Sr4Ag (I4/m)

The starting structure is a calculated one from the Alexandria database (agm003193163).

How was it computed?
r2SCAN: meta-GGA DFT (our DFT code), gave the structure
HSE06: hybrid DFT (our DFT code), at the r2SCAN geometry
PBEsol: plane-wave DFT (our DFT code), relaxed for itself
PET-OMat-S: machine-learned potential, relaxed for itself

Computing times, on virtual CPUs of a shared AMD EPYC server
Method | k-points | One run
r2SCAN (our DFT code) | 9×9×9 | 71 s on 1 CPU
r2SCAN (VASP) | 9×9×9 | not given
PBEsol (our DFT code) | 9×9×9 | 52 s on 1 CPU
r2SCAN+D3(BJ)-ATM+SOC (our DFT code) | 9×9×9 | 2.2 min on 2 CPUs
HSE06 (our DFT code) | 9×9×9 | 50 s on 16 CPUs
HSE12s (our DFT code) | 9×9×9 | 70 s on 16 CPUs
PET-OMat-S | n/a | 1.2 s on 1 CPU
One run is the wall time to compute the 5-atom cell from scratch, at fixed geometry with those k-points, plus any analysis of its bands, orbitals and charges, which differs between methods.

HSE06 tends to make a metal's bands too wide and its moments too large, so a GGA is often nearer to measurement. The density of states is a broadened average over interpolated bands, and can be 20% or more from the value at the Fermi level itself.

Where are the atoms?
The crystal is tetragonal (I4/m). Its primitive cell in extended XYZ format, in Å:
5
Lattice="0 0 -4.0539 5.2664 -5.2664 -2.027 -5.2664 -5.2664 2.027" pbc="T T T"
Sr -0.686 -2.678 -2.027
Sr 0.686 -7.855 -2.027
Sr 2.588 -4.581 -4.054
Sr -2.588 -5.952 0
Ag 0 0 0

What is known of its stability?
At 0 K, PBEsol finds almost no stiffness against one strain.

What does the calculation predict?
Property | r2SCAN | HSE06 | PBEsol | PET-OMat-S
Formation energy (eV/atom) | −0.073 | n/a | −0.074 | −0.103
Volume per atom (Å³) | 44.97 | n/a | 41.97 | 45.09
Bulk modulus (GPa) | n/a | n/a | n/a | 15
Density of states at E_F (states/eV per atom) | 1.17 | 0.98 | 1.26 | n/a
Highest phonon at Γ (cm⁻¹) | n/a | n/a | 112 | 103

It has no band gap in r2SCAN. It has none in HSE06 or HSE12s either.